Relaxed structures: CsCl

In CsCl, every Cl atom was replaced by H, Br or I. Each began in the structure of CsCl, and the atoms and the lattice relaxed within its symmetry.

CsH (Pm-3m), relaxed in PBE (ABINIT):
{"group": "Pm-3m", "cell": {"a": 3.856}, "sites": [["Cs", "1a", 0, 0, 0], ["H", "1b", 0.5, 0.5, 0.5]]}

CsBr (Pm-3m), held on the lattice of CsCl, relaxed in PBE (ABINIT):
{"group": "Pm-3m", "cell": {"a": 4.204}, "sites": [["Br", "1b", 0.5, 0.5, 0.5], ["Cs", "1a", 0, 0, 0]]}
